Relaxed structures: Sn3PtS3Se5

In Sn3PtS3Se5, one Pt atom in 4 was replaced by Zr or Bi. All runs used one cell of 48 atoms, in which the atoms and the lattice relaxed.

Zr substituting for Pt in Sn3PtS3Se5 (P3m1), 1 in 4, relaxed in r2SCAN+rVV10:
{"group": "P3m1", "cell": {"a": 7.475, "c": 24.064}, "sites": [["Pt", "3d", 0.5009, 0.0017, 0.7492], ["S", "1b", "1/3", "2/3", 0.4408], ["S", "1c", "2/3", "1/3", 0.3173], ["S", "1c", "2/3", "1/3", 0.7972], ["S", "3d", 0.1667, 0.3335, 0.3173], ["S", "3d", 0.1796, 0.3591, 0.8036], ["S", "3d", 0.3318, 0.1659, 0.4404], ["Se", "1b", "1/3", "2/3", 0.1908], ["Se", "1b", "1/3", "2/3", 0.6962], ["Se", "1b", "1/3", "2/3", 0.9269], ["Se", "1c", "2/3", "1/3", 0.0594], ["Se", "1c", "2/3", "1/3", 0.5662], ["Se", "3d", 0.166, 0.332, 0.0596], ["Se", "3d", 0.1669, 0.3337, 0.5673], ["Se", "3d", 0.3333, "1/6", 0.1908], ["Se", "3d", 0.3343, 0.1672, 0.926], ["Se", "3d", 0.3459, 0.173, 0.6925], ["Sn", "1a", 0, 0, 0.2572], ["Sn", "1a", 0, 0, 0.5008], ["Sn", "1a", 0, 0, 0.9924], ["Sn", "3d", 0, 0.5, 0.2572], ["Sn", "3d", 0.0008, 0.5004, 0.993], ["Sn", "3d", 0.5004, 0.0008, 0.5004], ["Zr", "1a", 0, 0, 0.7629]]}

Zr substituting for Pt in Sn3PtS3Se5 (P3m1), 1 in 4, relaxed in rVV10:
{"group": "P3m1", "cell": {"a": 7.661, "c": 23.399}, "sites": [["Pt", "3d", 0.501, 0.002, 0.7482], ["S", "1b", "1/3", "2/3", 0.4383], ["S", "1c", "2/3", "1/3", 0.3213], ["S", "1c", "2/3", "1/3", 0.7982], ["S", "3d", 0.1668, 0.3337, 0.3212], ["S", "3d", 0.1783, 0.3565, 0.8042], ["S", "3d", 0.3311, 0.1655, 0.4378], ["Se", "1b", "1/3", "2/3", 0.1885], ["Se", "1b", "1/3", "2/3", 0.6929], ["Se", "1b", "1/3", "2/3", 0.9231], ["Se", "1c", "2/3", "1/3", 0.0622], ["Se", "1c", "2/3", "1/3", 0.5695], ["Se", "3d", 0.1656, 0.3312, 0.0624], ["Se", "3d", 0.1669, 0.3339, 0.571], ["Se", "3d", 0.3332, 0.1666, 0.1887], ["Se", "3d", 0.3356, 0.1678, 0.9218], ["Se", "3d", 0.3418, 0.1709, 0.69], ["Sn", "1a", 0, 0, 0.2585], ["Sn", "1a", 0, 0, 0.501], ["Sn", "1a", 0, 0, 0.9912], ["Sn", "3d", 0.0011, 0.5005, 0.9925], ["Sn", "3d", 0.5, 0, 0.2584], ["Sn", "3d", 0.5006, 0.0013, 0.5005], ["Zr", "1a", 0, 0, 0.7647]]}

Bi substituting for Pt in Sn3PtS3Se5 (P3m1), 1 in 4, spin-polarized, relaxed in r2SCAN+rVV10:
{"group": "P3m1", "cell": {"a": 7.51, "c": 23.95}, "sites": [["Bi", "1a", 0, 0, 0.7567], ["Pt", "3d", 0.0012, 0.5006, 0.7508], ["S", "1b", "1/3", "2/3", 0.4401], ["S", "1c", "2/3", "1/3", 0.3173], ["S", "1c", "2/3", "1/3", 0.7996], ["S", "3d", 0.1667, 0.3334, 0.3172], ["S", "3d", 0.1878, 0.3755, 0.8059], ["S", "3d", 0.3316, 0.1658, 0.44], ["Se", "1b", "1/3", "2/3", 0.1906], ["Se", "1b", "1/3", "2/3", 0.6968], ["Se", "1b", "1/3", "2/3", 0.9271], ["Se", "1c", "2/3", "1/3", 0.0593], ["Se", "1c", "2/3", "1/3", 0.5658], ["Se", "3d", 0.1658, 0.3316, 0.0597], ["Se", "3d", 0.167, 0.334, 0.567], ["Se", "3d", 0.3335, 0.1667, 0.1907], ["Se", "3d", 0.334, 0.167, 0.9257], ["Se", "3d", 0.3614, 0.1807, 0.692], ["Sn", "1a", 0, 0, 0.2571], ["Sn", "1a", 0, 0, 0.5005], ["Sn", "1a", 0, 0, 0.9923], ["Sn", "3d", 0, 0.5, 0.2571], ["Sn", "3d", 0.0007, 0.5003, 0.993], ["Sn", "3d", 0.5002, 0.0004, 0.4998]]}

Bi substituting for Pt in Sn3PtS3Se5 (P3m1), 1 in 4, spin-polarized, relaxed in rVV10:
{"group": "P3m1", "cell": {"a": 7.716, "c": 23.096}, "sites": [["Bi", "1a", 0, 0, 0.7564], ["Pt", "3d", 0.0015, 0.5007, 0.7503], ["S", "1b", "1/3", "2/3", 0.4386], ["S", "1c", "2/3", "1/3", 0.3217], ["S", "1c", "2/3", "1/3", 0.8019], ["S", "3d", 0.1669, 0.3338, 0.3217], ["S", "3d", 0.1866, 0.3731, 0.8074], ["S", "3d", 0.3318, 0.1659, 0.4388], ["Se", "1b", "1/3", "2/3", 0.188], ["Se", "1b", "1/3", "2/3", 0.693], ["Se", "1b", "1/3", "2/3", 0.9208], ["Se", "1c", "2/3", "1/3", 0.0608], ["Se", "1c", "2/3", "1/3", 0.5714], ["Se", "3d", 0.1655, 0.331, 0.0611], ["Se", "3d", 0.1683, 0.3365, 0.5733], ["Se", "3d", 0.3338, 0.1669, 0.1879], ["Se", "3d", 0.3351, 0.1676, 0.919], ["Se", "3d", 0.3598, 0.1799, 0.6891], ["Sn", "1a", 0, 0, 0.2582], ["Sn", "1a", 0, 0, 0.503], ["Sn", "1a", 0, 0, 0.9892], ["Sn", "3d", 0, 0.5, 0.2583], ["Sn", "3d", 0.0004, 0.5002, 0.9907], ["Sn", "3d", 0.5001, 0.0003, 0.5012]]}
